Relaxed structures from a DFT study of interstitial H in HfO2 (P42/nmc)

They can include metastable forms and reference structures, such as a clean host or a free molecule. Learned potentials proposed many of the starting structures, and made any amorphous part.

A periodic cell (HHf20O40, charge +1), relaxed in r2SCAN:
61
Lattice="3.5764 7.1528 -5.2019 3.5764 7.1528 5.2019 7.1528 -3.5764 -5.2019" pbc="T T T"
O 9.792 2.705 -8.069
O 8.045 4.541 -7.582
Hf 6.274 4.479 -6.525
Hf 9.816 4.482 -6.479
O 6.265 2.676 -5.533
O 9.852 2.671 -5.488
O 6.264 6.268 -5.502
O 9.87 6.277 -5.477
O 13.456 9.865 -5.483
O 8.051 4.484 -4.987
O 8.049 8.041 -4.999
O 8.052 0.907 -4.93
O 4.472 4.445 -4.946
O 11.649 8.066 -4.928
O 4.493 8.063 -4.641
Hf 4.468 2.636 -3.938
Hf 8.035 2.717 -3.942
Hf 4.416 6.155 -3.86
Hf 7.981 6.261 -3.929
Hf 11.607 6.298 -3.865
Hf 8.051 9.799 -3.936
Hf 11.613 9.86 -3.93
Hf 8.095 -0.795 -3.802
O 6.283 -0.852 -2.874
O 2.7 2.615 -2.876
O 6.255 2.707 -2.929
O 9.815 2.83 -2.901
O 9.786 6.199 -2.892
O 6.206 6.306 -2.89
O 9.834 9.879 -2.918
O 6.317 9.894 -2.846
O 4.579 0.914 -2.41
O 4.413 4.49 -2.352
O 7.917 4.512 -2.418
O 8.047 8.043 -2.38
O 8.104 0.927 -2.333
O 11.599 7.994 -2.331
O 8.062 11.741 -2.338
O 4.47 8.134 -2.161
Hf 2.878 0.888 -1.372
Hf 9.621 4.47 -1.383
Hf 6.328 0.881 -1.315
Hf 2.633 4.446 -1.276
Hf 6.174 4.466 -1.317
Hf 6.278 8.037 -1.28
Hf 9.809 8.006 -1.306
Hf 6.311 11.621 -1.263
H 0.888 0.967 -0.469
O 2.678 2.662 -0.262
O 6.263 2.675 -0.317
O 6.215 6.243 -0.293
O 9.816 6.236 -0.28
O 6.269 9.837 -0.266
O 8.036 4.465 0.201
O 8.046 8.027 0.219
O 4.47 4.441 0.255
O 4.467 8.053 0.479
Hf 4.474 6.207 1.298
Hf 8.093 6.247 1.273
O 6.281 6.391 2.29
O 4.463 8.13 3.299

A periodic cell (HHf20O40, charge -1), relaxed in r2SCAN:
61
Lattice="3.5764 7.1528 -5.2019 3.5764 7.1528 5.2019 7.1528 -3.5764 -5.2019" pbc="T T T"
O 9.908 2.576 -8.035
O 8.197 4.422 -7.569
Hf 6.416 4.514 -6.584
Hf 9.889 4.294 -6.418
O 10.175 6.188 -5.782
O 9.788 2.503 -5.451
O 6.28 2.808 -5.45
O 13.322 9.926 -5.472
O 6.16 6.235 -5.411
O 8.22 7.825 -5.058
O 7.948 0.787 -5.014
O 8.123 4.509 -4.988
O 11.708 8.046 -4.935
O 4.215 4.531 -4.659
Hf 11.556 6.19 -4.061
Hf 4.463 6.513 -4.012
Hf 8.092 9.608 -4.023
Hf 8.057 2.634 -3.904
H 6.091 8.055 -3.922
Hf 11.637 9.823 -3.935
Hf 8.306 -0.916 -3.811
Hf 4.426 2.751 -3.763
Hf 7.829 6.188 -3.796
O 6.335 -0.65 -3.167
O 9.774 5.986 -3.155
O 6.285 2.55 -2.917
O 2.553 2.657 -2.866
O 9.827 2.8 -2.92
O 9.771 9.903 -2.825
O 6.498 10.06 -2.768
O 6.056 6.031 -2.746
O 8.173 0.934 -2.375
O 4.445 0.959 -2.36
O 7.928 4.413 -2.352
O 8.035 7.939 -2.423
O 11.472 8.038 -2.399
O 4.449 8.132 -2.368
O 4.419 4.077 -2.023
O 8.111 11.996 -2.023
Hf 9.816 4.497 -1.45
Hf 6.31 0.834 -1.449
Hf 2.522 4.388 -1.402
Hf 2.731 0.868 -1.318
Hf 6.263 8.033 -1.304
Hf 6.216 4.443 -1.158
Hf 9.77 8.18 -1.243
Hf 6.308 11.635 -1.176
O 9.408 6.308 -0.61
O 6.296 2.552 -0.264
O 6.315 6.309 -0.252
O 6.151 9.777 -0.284
O 2.772 2.669 -0.228
O 0.562 1.107 0.156
O 8.027 8.191 0.22
O 7.903 4.449 0.309
O 4.449 7.895 0.253
O 4.735 4.403 0.549
Hf 8.132 6.324 1.141
Hf 4.559 6.189 1.456
O 6.421 6.258 2.366
O 4.538 7.947 2.882

A periodic cell (HHf20O40, atomic moments summing to 0.7 μB), relaxed in r2SCAN:
61
Lattice="3.5764 7.1528 -5.2019 3.5764 7.1528 5.2019 7.1528 -3.5764 -5.2019" pbc="T T T"
O 9.836 2.679 -8.101
O 8.029 4.442 -7.522
Hf 9.82 4.449 -6.527
Hf 6.247 4.46 -6.499
O 6.3 2.669 -5.501
O 9.842 2.669 -5.499
O 9.925 6.22 -5.522
O 6.269 6.271 -5.498
O 13.434 9.817 -5.5
O 8.072 0.868 -4.927
O 4.501 4.459 -4.912
O 8.063 4.479 -4.922
O 8.198 8.013 -4.933
O 11.639 8.043 -4.924
Hf 8.034 -0.901 -3.89
Hf 4.437 2.685 -3.882
Hf 8.025 2.674 -3.919
Hf 7.999 6.248 -3.885
Hf 11.581 6.239 -3.941
Hf 4.445 6.262 -3.936
H 6.307 8.029 -3.916
Hf 8.025 9.801 -3.928
Hf 11.597 9.822 -3.904
O 6.241 -0.918 -2.907
O 2.637 2.636 -2.901
O 9.808 2.65 -2.901
O 6.248 2.673 -2.901
O 6.215 6.131 -2.875
O 9.812 6.261 -2.909
O 9.802 9.818 -2.894
O 6.259 9.931 -2.883
O 4.463 0.898 -2.321
O 8.024 0.877 -2.328
O 4.428 4.396 -2.309
O 8.038 4.45 -2.322
O 8.008 8.019 -2.316
O 4.481 8.05 -2.328
O 11.61 8.051 -2.326
O 8.055 11.663 -2.309
Hf 2.65 0.881 -1.363
Hf 6.247 0.881 -1.299
Hf 6.235 4.449 -1.323
Hf 2.654 4.452 -1.296
Hf 9.807 4.463 -1.291
Hf 6.238 8.034 -1.26
Hf 9.816 8.044 -1.323
Hf 6.238 11.616 -1.326
O 2.722 2.643 -0.302
O 6.295 2.678 -0.296
O 6.302 6.231 -0.295
O 9.812 6.271 -0.305
O 6.264 9.833 -0.295
O 0.813 0.902 0.255
O 4.479 4.451 0.287
O 8.081 4.454 0.285
O 4.519 8.008 0.28
O 8.04 8.056 0.282
Hf 4.45 6.226 1.317
Hf 8.037 6.255 1.269
O 6.261 6.275 2.302
O 4.434 8.012 2.872

A periodic cell (HHf20O40, charge -2, atomic moments summing to 0.6 μB), relaxed in r2SCAN:
61
Lattice="3.5764 7.1528 -5.2019 3.5764 7.1528 5.2019 7.1528 -3.5764 -5.2019" pbc="T T T"
O 9.881 2.571 -7.993
O 8.271 4.632 -7.664
Hf 6.496 4.496 -6.626
Hf 9.872 4.218 -6.393
O 10.221 6.158 -5.837
O 10.007 2.442 -5.354
O 6.074 2.889 -5.362
O 6.155 6.212 -5.407
O 13.357 9.961 -5.442
O 8.256 7.787 -5.071
O 7.946 0.83 -5.032
O 8.138 4.495 -5.026
O 11.716 8.074 -4.944
O 4.103 4.554 -4.585
Hf 11.542 6.209 -4.071
Hf 4.443 6.522 -4.029
Hf 8.085 9.566 -4.033
Hf 8.049 2.659 -3.907
H 6.201 8.028 -3.913
Hf 11.632 9.827 -3.915
Hf 8.313 -0.886 -3.795
Hf 4.433 2.754 -3.755
Hf 7.782 6.203 -3.792
O 6.354 -0.544 -3.238
O 9.74 5.881 -3.234
O 2.538 2.611 -2.856
O 6.295 2.557 -2.887
O 9.797 2.78 -2.88
O 9.791 9.916 -2.796
O 6.511 10.056 -2.757
O 6.01 6.012 -2.747
O 11.4 7.852 -2.467
O 8.189 0.924 -2.381
O 7.902 4.415 -2.374
O 8.066 7.933 -2.424
O 4.433 8.133 -2.403
O 4.443 0.98 -2.345
O 4.379 4.056 -1.982
O 8.136 12.008 -1.981
Hf 6.307 0.808 -1.462
Hf 9.789 4.529 -1.459
Hf 2.442 4.414 -1.422
Hf 2.695 0.876 -1.348
Hf 6.257 8.037 -1.272
Hf 6.185 4.416 -1.156
Hf 9.791 8.272 -1.201
Hf 6.33 11.658 -1.162
O 9.419 6.34 -0.644
O 6.349 6.28 -0.276
O 6.136 9.796 -0.291
O 6.287 2.527 -0.248
O 2.778 2.693 -0.209
O 0.625 1.136 0.137
O 4.513 7.89 0.238
O 7.979 8.183 0.227
O 7.927 4.424 0.267
O 4.829 4.367 0.616
Hf 8.129 6.293 1.135
Hf 4.514 6.17 1.452
O 6.406 6.295 2.354
O 4.504 7.922 2.877

A periodic cell (HHf20O40, charge -3), relaxed in r2SCAN:
61
Lattice="3.5764 7.1528 -5.2019 3.5764 7.1528 5.2019 7.1528 -3.5764 -5.2019" pbc="T T T"
O 9.9 2.579 -8.001
O 8.291 4.713 -7.681
Hf 6.547 4.475 -6.606
Hf 9.842 4.174 -6.393
O 10.223 6.144 -5.845
O 6.168 6.233 -5.384
O 13.391 9.975 -5.449
O 10.072 2.422 -5.321
O 6.024 2.915 -5.314
O 8.264 7.775 -5.057
O 7.949 0.807 -5.023
O 8.147 4.527 -5.007
O 11.716 8.092 -4.941
O 4.08 4.556 -4.571
Hf 11.553 6.21 -4.089
Hf 8.056 2.654 -3.972
Hf 4.431 6.518 -4.045
Hf 8.058 9.561 -4.038
H 6.23 8.171 -3.884
Hf 8.342 -0.892 -3.78
Hf 7.8 6.212 -3.768
Hf 11.612 9.82 -3.84
Hf 4.453 2.764 -3.731
O 6.366 -0.509 -3.248
O 9.751 5.868 -3.248
O 2.544 2.605 -2.878
O 6.322 2.621 -2.863
O 9.789 2.783 -2.882
O 9.758 9.935 -2.787
O 6.536 10.169 -2.787
O 6.01 6.073 -2.746
O 11.377 7.804 -2.5
O 8.185 0.937 -2.375
O 7.906 4.473 -2.355
O 8.071 7.959 -2.408
O 4.424 8.139 -2.403
O 4.472 1.033 -2.315
O 4.371 4.092 -1.971
O 8.17 12.045 -1.951
Hf 9.783 4.543 -1.452
Hf 6.335 0.802 -1.447
Hf 2.698 0.885 -1.365
Hf 2.396 4.458 -1.422
Hf 6.249 7.998 -1.255
Hf 6.185 4.384 -1.154
Hf 9.826 8.326 -1.2
Hf 6.34 11.68 -1.171
O 9.434 6.363 -0.65
O 6.38 6.256 -0.275
O 6.109 9.802 -0.341
O 6.278 2.523 -0.232
O 2.781 2.716 -0.235
O 0.649 1.141 0.14
O 4.544 7.879 0.239
O 7.959 8.194 0.248
O 7.958 4.406 0.28
O 4.868 4.367 0.638
Hf 8.147 6.286 1.125
Hf 4.519 6.163 1.47
O 6.425 6.347 2.357
O 4.499 7.931 2.879

A periodic cell (HHf20O40, charge +1), relaxed in HSE06:
61
Lattice="3.5764 7.1528 -5.2019 3.5764 7.1528 5.2019 7.1528 -3.5764 -5.2019" pbc="T T T"
O 9.794 2.703 -8.048
O 8.048 4.537 -7.601
Hf 6.277 4.482 -6.525
Hf 9.817 4.481 -6.477
O 6.263 2.677 -5.515
O 9.851 2.671 -5.471
O 6.257 6.27 -5.482
O 9.87 6.277 -5.459
O 13.458 9.869 -5.462
O 4.473 4.446 -4.965
O 8.048 4.485 -5.005
O 8.049 8.045 -5.017
O 8.05 0.906 -4.948
O 11.65 8.067 -4.944
O 4.491 8.061 -4.653
Hf 4.471 2.636 -3.941
Hf 8.035 2.718 -3.947
Hf 4.418 6.147 -3.853
Hf 7.981 6.265 -3.934
Hf 11.606 6.296 -3.867
Hf 8.049 9.802 -3.938
Hf 11.614 9.86 -3.929
Hf 8.097 -0.786 -3.798
O 6.283 -0.853 -2.855
O 2.703 2.62 -2.862
O 6.257 2.707 -2.909
O 9.812 2.823 -2.886
O 9.785 6.205 -2.875
O 6.208 6.304 -2.869
O 9.833 9.878 -2.898
O 6.318 9.895 -2.826
O 4.58 0.914 -2.432
O 4.414 4.483 -2.366
O 7.918 4.513 -2.439
O 8.047 8.043 -2.398
O 8.062 11.736 -2.354
O 8.1 0.932 -2.347
O 11.601 7.998 -2.349
O 4.469 8.132 -2.186
Hf 2.88 0.888 -1.382
Hf 9.623 4.472 -1.392
Hf 6.326 0.882 -1.311
Hf 2.633 4.444 -1.271
Hf 6.175 4.465 -1.314
Hf 6.274 8.037 -1.281
Hf 9.812 8.007 -1.306
Hf 6.308 11.625 -1.264
H 0.887 0.963 -0.458
O 6.262 2.676 -0.295
O 6.218 6.243 -0.275
O 9.822 6.236 -0.261
O 2.672 2.658 -0.242
O 6.267 9.84 -0.25
O 4.468 4.444 0.239
O 8.036 4.465 0.183
O 8.047 8.028 0.198
O 4.469 8.053 0.457
Hf 4.473 6.21 1.297
Hf 8.094 6.246 1.272
O 6.281 6.384 2.305
O 4.464 8.123 3.281

A periodic cell (HHf20O40, net moment 1 μB), relaxed in HSE06:
61
Lattice="3.5764 7.1528 -5.2019 3.5764 7.1528 5.2019 7.1528 -3.5764 -5.2019" pbc="T T T"
O 9.835 2.676 -8.081
O 8.03 4.443 -7.541
Hf 9.823 4.447 -6.529
Hf 6.251 4.462 -6.497
O 6.296 2.669 -5.483
O 9.842 2.67 -5.481
O 9.92 6.218 -5.502
O 6.268 6.273 -5.48
O 13.429 9.813 -5.481
O 8.071 0.869 -4.945
O 4.5 4.458 -4.933
O 8.063 4.475 -4.942
O 8.186 8.014 -4.945
O 11.636 8.041 -4.942
Hf 8.032 -0.898 -3.891
Hf 4.44 2.683 -3.884
Hf 8.026 2.673 -3.917
Hf 8.007 6.243 -3.887
Hf 11.584 6.24 -3.939
Hf 4.442 6.258 -3.934
H 6.289 8.032 -3.916
Hf 8.031 9.807 -3.928
Hf 11.601 9.822 -3.906
O 6.242 -0.918 -2.886
O 2.639 2.637 -2.881
O 9.811 2.65 -2.882
O 6.247 2.676 -2.882
O 6.219 6.139 -2.864
O 9.815 6.258 -2.888
O 9.804 9.817 -2.877
O 6.259 9.924 -2.869
O 4.463 0.897 -2.339
O 8.02 0.882 -2.346
O 4.427 4.398 -2.328
O 8.042 4.449 -2.342
O 4.484 8.048 -2.346
O 8.006 8.019 -2.335
O 11.61 8.05 -2.343
O 8.058 11.66 -2.327
Hf 2.651 0.881 -1.364
Hf 6.244 0.881 -1.294
Hf 2.653 4.451 -1.295
Hf 6.236 4.453 -1.328
Hf 9.811 4.461 -1.288
Hf 6.24 8.034 -1.258
Hf 9.814 8.045 -1.324
Hf 6.238 11.613 -1.33
O 2.719 2.642 -0.283
O 6.294 2.682 -0.277
O 6.298 6.232 -0.277
O 9.811 6.273 -0.288
O 6.263 9.833 -0.275
O 0.818 0.9 0.24
O 4.48 4.453 0.266
O 8.083 4.454 0.266
O 4.518 8.009 0.262
O 8.039 8.055 0.263
Hf 4.451 6.227 1.315
Hf 8.039 6.253 1.269
O 6.261 6.274 2.321
O 4.436 8.013 2.852

A periodic cell (HHf20O40, charge -1), relaxed in HSE06:
61
Lattice="3.5764 7.1528 -5.2019 3.5764 7.1528 5.2019 7.1528 -3.5764 -5.2019" pbc="T T T"
O 9.911 2.575 -8.02
O 8.192 4.417 -7.588
Hf 6.416 4.507 -6.586
Hf 9.882 4.295 -6.418
O 10.168 6.187 -5.767
O 13.331 9.929 -5.451
O 9.786 2.509 -5.432
O 6.282 2.803 -5.429
O 6.156 6.232 -5.409
O 8.211 7.825 -5.077
O 7.947 0.786 -5.025
O 8.125 4.515 -5.001
O 11.705 8.049 -4.95
O 4.224 4.534 -4.672
Hf 11.558 6.193 -4.063
Hf 4.465 6.518 -4.012
Hf 8.09 9.6 -4.023
Hf 8.056 2.636 -3.899
H 6.102 8.054 -3.924
Hf 11.639 9.824 -3.935
Hf 8.311 -0.917 -3.809
Hf 4.428 2.752 -3.763
Hf 7.822 6.194 -3.796
O 6.336 -0.658 -3.155
O 9.772 5.995 -3.143
O 6.284 2.553 -2.899
O 2.551 2.659 -2.851
O 9.826 2.793 -2.901
O 9.767 9.905 -2.811
O 6.055 6.045 -2.732
O 6.497 10.045 -2.749
O 8.176 0.928 -2.389
O 4.44 0.957 -2.377
O 7.925 4.416 -2.371
O 8.041 7.935 -2.429
O 11.477 8.044 -2.415
O 4.444 8.136 -2.372
O 4.418 4.084 -2.036
O 8.112 11.987 -2.037
Hf 6.306 0.832 -1.452
Hf 9.816 4.496 -1.453
Hf 2.523 4.393 -1.402
Hf 2.727 0.87 -1.323
Hf 6.263 8.032 -1.3
Hf 6.216 4.444 -1.158
Hf 9.775 8.181 -1.241
Hf 6.31 11.634 -1.172
O 9.415 6.309 -0.6
O 6.155 9.775 -0.267
O 6.29 2.55 -0.247
O 2.776 2.674 -0.222
O 6.315 6.309 -0.235
O 0.583 1.108 0.139
O 4.45 7.894 0.238
O 8.027 8.191 0.207
O 7.909 4.447 0.291
O 4.72 4.4 0.534
Hf 8.131 6.321 1.14
Hf 4.555 6.188 1.456
O 6.421 6.254 2.379
O 4.539 7.949 2.863

A periodic cell (HHf20O40, charge -2, net moment 1 μB), relaxed in HSE06:
61
Lattice="3.5764 7.1528 -5.2019 3.5764 7.1528 5.2019 7.1528 -3.5764 -5.2019" pbc="T T T"
O 9.88 2.57 -7.987
O 8.272 4.625 -7.682
Hf 6.502 4.494 -6.627
Hf 9.869 4.209 -6.393
O 10.212 6.152 -5.828
O 6.153 6.208 -5.403
O 13.36 9.965 -5.428
O 9.999 2.44 -5.336
O 6.082 2.891 -5.344
O 8.245 7.79 -5.088
O 7.943 0.83 -5.039
O 8.14 4.496 -5.033
O 11.712 8.074 -4.963
O 4.107 4.56 -4.592
Hf 11.54 6.211 -4.071
Hf 4.447 6.526 -4.029
Hf 8.08 9.561 -4.032
Hf 8.048 2.66 -3.895
H 6.201 8.029 -3.915
Hf 11.63 9.825 -3.927
Hf 8.318 -0.889 -3.793
Hf 4.434 2.756 -3.754
Hf 7.778 6.209 -3.79
O 6.358 -0.547 -3.231
O 9.734 5.883 -3.227
O 6.296 2.564 -2.868
O 9.796 2.773 -2.861
O 2.535 2.614 -2.843
O 9.791 9.92 -2.789
O 6.012 6.023 -2.732
O 6.51 10.044 -2.74
O 11.397 7.86 -2.485
O 8.192 0.921 -2.394
O 4.441 0.977 -2.361
O 7.899 4.417 -2.39
O 8.071 7.931 -2.428
O 4.428 8.135 -2.408
O 4.375 4.063 -1.988
O 8.14 12 -1.99
Hf 6.307 0.806 -1.464
Hf 9.79 4.53 -1.461
Hf 2.694 0.877 -1.353
Hf 2.434 4.417 -1.424
Hf 6.257 8.035 -1.267
Hf 6.184 4.416 -1.155
Hf 9.793 8.278 -1.2
Hf 6.332 11.658 -1.159
O 9.427 6.343 -0.636
O 6.348 6.281 -0.26
O 6.142 9.794 -0.273
O 6.287 2.523 -0.232
O 2.78 2.698 -0.203
O 0.638 1.135 0.121
O 7.934 4.422 0.247
O 4.511 7.889 0.225
O 7.984 8.186 0.215
O 4.827 4.361 0.609
Hf 8.129 6.29 1.134
Hf 4.511 6.169 1.452
O 6.407 6.293 2.366
O 4.505 7.926 2.859

A periodic cell (HHf20O40, charge -3), relaxed in HSE06:
61
Lattice="3.5764 7.1528 -5.2019 3.5764 7.1528 5.2019 7.1528 -3.5764 -5.2019" pbc="T T T"
O 9.906 2.576 -7.996
O 8.293 4.697 -7.699
Hf 6.554 4.473 -6.608
Hf 9.84 4.168 -6.394
O 10.219 6.14 -5.84
O 6.166 6.229 -5.377
O 13.394 9.98 -5.432
O 10.058 2.42 -5.302
O 6.038 2.918 -5.297
O 8.254 7.775 -5.075
O 7.944 0.803 -5.029
O 8.152 4.532 -5.013
O 11.713 8.096 -4.96
O 4.082 4.56 -4.577
Hf 11.55 6.213 -4.093
Hf 8.055 2.655 -3.964
Hf 4.436 6.522 -4.046
Hf 8.056 9.557 -4.042
H 6.233 8.163 -3.887
Hf 8.346 -0.893 -3.776
Hf 7.796 6.216 -3.764
Hf 11.614 9.823 -3.846
Hf 4.454 2.766 -3.726
O 6.368 -0.511 -3.242
O 9.747 5.87 -3.242
O 2.538 2.61 -2.862
O 9.785 2.779 -2.863
O 6.323 2.62 -2.845
O 9.753 9.94 -2.784
O 6.538 10.15 -2.768
O 6.011 6.081 -2.728
O 11.374 7.818 -2.518
O 8.189 0.933 -2.39
O 7.901 4.471 -2.37
O 8.078 7.956 -2.416
O 4.421 8.142 -2.41
O 4.468 1.028 -2.331
O 4.367 4.096 -1.977
O 8.173 12.041 -1.954
Hf 6.333 0.801 -1.452
Hf 9.783 4.545 -1.455
Hf 2.696 0.885 -1.369
Hf 2.388 4.461 -1.423
Hf 6.252 8 -1.251
Hf 6.183 4.387 -1.151
Hf 9.828 8.335 -1.199
Hf 6.341 11.679 -1.167
O 9.437 6.366 -0.646
O 6.378 6.26 -0.259
O 6.113 9.801 -0.322
O 6.276 2.52 -0.219
O 2.783 2.722 -0.227
O 0.663 1.142 0.123
O 4.539 7.875 0.226
O 7.964 8.199 0.233
O 7.96 4.405 0.26
O 4.864 4.365 0.631
Hf 8.149 6.285 1.121
Hf 4.517 6.162 1.475
O 6.43 6.341 2.37
O 4.5 7.932 2.862

A periodic cell (HHf20O40, charge +1), relaxed in DD-RSH-CAM:
61
Lattice="3.5764 7.1528 -5.2019 3.5764 7.1528 5.2019 7.1528 -3.5764 -5.2019" pbc="T T T"
O 9.796 2.7 -8.055
O 8.047 4.535 -7.596
Hf 6.275 4.482 -6.526
Hf 9.818 4.482 -6.485
O 6.264 2.678 -5.518
O 9.848 2.674 -5.475
O 6.263 6.269 -5.487
O 9.867 6.276 -5.467
O 13.451 9.865 -5.467
O 4.47 4.447 -4.957
O 8.048 4.486 -5
O 8.05 8.047 -5.014
O 8.053 0.909 -4.942
O 11.645 8.067 -4.942
O 4.487 8.061 -4.647
Hf 4.472 2.637 -3.941
Hf 8.032 2.721 -3.945
Hf 4.419 6.146 -3.853
Hf 7.983 6.268 -3.931
Hf 11.609 6.301 -3.871
Hf 8.05 9.804 -3.936
Hf 11.617 9.861 -3.929
Hf 8.094 -0.785 -3.799
O 6.282 -0.85 -2.861
O 2.702 2.619 -2.868
O 6.256 2.706 -2.913
O 9.811 2.819 -2.892
O 9.79 6.205 -2.882
O 6.209 6.299 -2.875
O 9.835 9.876 -2.905
O 6.315 9.896 -2.836
O 4.574 0.914 -2.426
O 4.417 4.484 -2.358
O 7.925 4.512 -2.433
O 8.047 8.041 -2.396
O 8.098 0.926 -2.343
O 11.602 7.999 -2.343
O 8.062 11.734 -2.346
O 4.471 8.129 -2.183
Hf 2.873 0.89 -1.381
Hf 9.628 4.473 -1.39
Hf 6.323 0.883 -1.313
Hf 2.635 4.447 -1.273
Hf 6.18 4.467 -1.315
Hf 6.277 8.037 -1.287
Hf 9.81 8.011 -1.309
Hf 6.308 11.624 -1.265
H 0.888 0.954 -0.43
O 6.259 2.677 -0.299
O 6.219 6.245 -0.282
O 9.818 6.241 -0.269
O 6.268 9.838 -0.257
O 2.674 2.662 -0.248
O 4.467 4.446 0.243
O 8.035 4.465 0.188
O 8.048 8.03 0.203
O 4.469 8.053 0.459
Hf 4.474 6.209 1.3
Hf 8.096 6.246 1.27
O 6.284 6.38 2.3
O 4.463 8.115 3.293

A periodic cell (HHf20O40, net moment 1 μB), relaxed in DD-RSH-CAM:
61
Lattice="3.5764 7.1528 -5.2019 3.5764 7.1528 5.2019 7.1528 -3.5764 -5.2019" pbc="T T T"
O 9.835 2.677 -8.086
O 8.03 4.443 -7.536
Hf 9.823 4.447 -6.53
Hf 6.251 4.463 -6.497
O 6.296 2.669 -5.488
O 9.842 2.67 -5.486
O 9.921 6.217 -5.506
O 6.268 6.273 -5.485
O 13.43 9.811 -5.486
O 8.071 0.869 -4.94
O 4.5 4.458 -4.928
O 8.063 4.475 -4.937
O 8.186 8.014 -4.938
O 11.635 8.041 -4.937
Hf 8.031 -0.897 -3.891
Hf 4.44 2.683 -3.883
Hf 8.026 2.672 -3.917
Hf 8.01 6.241 -3.886
Hf 11.585 6.241 -3.94
Hf 4.441 6.257 -3.935
H 6.287 8.032 -3.916
Hf 8.032 9.809 -3.929
Hf 11.601 9.822 -3.906
O 6.241 -0.917 -2.89
O 2.639 2.636 -2.886
O 9.81 2.649 -2.887
O 6.248 2.677 -2.887
O 6.22 6.139 -2.87
O 9.816 6.258 -2.892
O 9.805 9.817 -2.882
O 6.259 9.924 -2.875
O 4.463 0.898 -2.335
O 8.019 0.881 -2.341
O 4.426 4.397 -2.324
O 8.044 4.449 -2.337
O 4.484 8.048 -2.34
O 8.005 8.019 -2.331
O 11.61 8.05 -2.338
O 8.059 11.661 -2.323
Hf 2.651 0.881 -1.366
Hf 6.243 0.881 -1.291
Hf 2.653 4.451 -1.295
Hf 6.236 4.454 -1.33
Hf 9.813 4.461 -1.286
Hf 6.24 8.034 -1.256
Hf 9.813 8.045 -1.325
Hf 6.238 11.612 -1.332
O 2.719 2.641 -0.288
O 6.294 2.683 -0.282
O 6.298 6.231 -0.281
O 9.81 6.274 -0.292
O 6.262 9.833 -0.279
O 0.817 0.9 0.246
O 4.48 4.454 0.27
O 8.084 4.454 0.271
O 4.519 8.009 0.267
O 8.038 8.055 0.268
Hf 4.451 6.228 1.316
Hf 8.039 6.253 1.269
O 6.261 6.275 2.316
O 4.435 8.013 2.856

A periodic cell (HHf20O40, charge -1), relaxed in DD-RSH-CAM:
61
Lattice="3.5764 7.1528 -5.2019 3.5764 7.1528 5.2019 7.1528 -3.5764 -5.2019" pbc="T T T"
O 9.909 2.579 -8.026
O 8.188 4.413 -7.58
Hf 6.411 4.506 -6.586
Hf 9.881 4.301 -6.419
O 10.167 6.19 -5.765
O 13.33 9.924 -5.455
O 9.781 2.515 -5.44
O 6.285 2.799 -5.437
O 6.161 6.231 -5.413
O 8.211 7.835 -5.07
O 7.951 0.789 -5.019
O 8.122 4.515 -4.996
O 11.705 8.05 -4.947
O 4.224 4.527 -4.675
Hf 11.561 6.195 -4.064
Hf 4.468 6.506 -4.009
Hf 8.086 9.61 -4.02
Hf 8.057 2.638 -3.899
H 6.107 8.052 -3.924
Hf 11.639 9.824 -3.935
Hf 8.299 -0.919 -3.812
Hf 4.429 2.749 -3.761
Hf 7.832 6.199 -3.798
O 6.329 -0.658 -3.151
O 9.778 5.995 -3.14
O 6.285 2.553 -2.902
O 2.553 2.661 -2.854
O 9.825 2.794 -2.904
O 9.767 9.901 -2.817
O 6.485 10.046 -2.757
O 6.065 6.044 -2.738
O 8.17 0.929 -2.385
O 4.439 0.959 -2.373
O 7.93 4.418 -2.367
O 8.041 7.94 -2.423
O 11.482 8.047 -2.407
O 4.445 8.13 -2.369
O 4.421 4.087 -2.04
O 8.109 11.983 -2.04
Hf 9.819 4.493 -1.45
Hf 6.303 0.836 -1.45
Hf 2.528 4.395 -1.401
Hf 2.727 0.869 -1.321
Hf 6.263 8.033 -1.302
Hf 6.219 4.446 -1.16
Hf 9.777 8.178 -1.242
Hf 6.306 11.631 -1.175
O 9.42 6.306 -0.596
O 6.288 2.555 -0.251
O 6.152 9.773 -0.271
O 2.77 2.674 -0.227
O 6.318 6.31 -0.24
O 0.581 1.096 0.147
O 4.449 7.896 0.241
O 8.029 8.188 0.21
O 7.909 4.446 0.294
O 4.719 4.405 0.53
Hf 8.127 6.319 1.138
Hf 4.553 6.191 1.458
O 6.418 6.253 2.376
O 4.54 7.946 2.867

A periodic cell (HHf20O40, charge -2, net moment 1 μB), relaxed in DD-RSH-CAM:
61
Lattice="3.5764 7.1528 -5.2019 3.5764 7.1528 5.2019 7.1528 -3.5764 -5.2019" pbc="T T T"
O 9.878 2.575 -7.991
O 8.261 4.626 -7.675
Hf 6.493 4.491 -6.624
Hf 9.866 4.219 -6.397
O 10.209 6.158 -5.823
O 6.081 2.881 -5.352
O 6.159 6.21 -5.407
O 13.361 9.958 -5.433
O 10 2.45 -5.344
O 8.246 7.802 -5.08
O 7.949 0.832 -5.034
O 8.135 4.495 -5.028
O 11.713 8.075 -4.959
O 4.109 4.554 -4.598
Hf 11.545 6.214 -4.069
Hf 4.451 6.514 -4.025
Hf 8.076 9.573 -4.029
Hf 8.048 2.66 -3.894
H 6.203 8.029 -3.915
Hf 11.63 9.826 -3.928
Hf 8.306 -0.892 -3.796
Hf 4.437 2.751 -3.756
Hf 7.79 6.213 -3.793
O 6.352 -0.549 -3.225
O 9.741 5.885 -3.222
O 6.296 2.563 -2.872
O 9.795 2.774 -2.865
O 2.54 2.615 -2.846
O 9.792 9.915 -2.794
O 6.024 6.021 -2.74
O 6.497 10.046 -2.748
O 11.407 7.859 -2.478
O 8.186 0.92 -2.39
O 4.44 0.979 -2.357
O 7.905 4.418 -2.385
O 8.07 7.937 -2.423
O 4.43 8.129 -2.403
O 4.38 4.067 -1.994
O 8.135 11.996 -1.995
Hf 6.304 0.81 -1.462
Hf 9.793 4.526 -1.458
Hf 2.694 0.877 -1.354
Hf 2.443 4.42 -1.421
Hf 6.257 8.036 -1.267
Hf 6.188 4.419 -1.157
Hf 9.796 8.269 -1.203
Hf 6.327 11.654 -1.162
O 9.431 6.338 -0.631
O 6.35 6.282 -0.265
O 6.14 9.793 -0.277
O 6.286 2.529 -0.236
O 2.774 2.697 -0.208
O 0.636 1.123 0.13
O 4.51 7.894 0.228
O 7.985 8.18 0.218
O 7.933 4.421 0.251
O 4.825 4.367 0.603
Hf 8.125 6.287 1.135
Hf 4.508 6.173 1.451
O 6.402 6.292 2.363
O 4.506 7.924 2.862
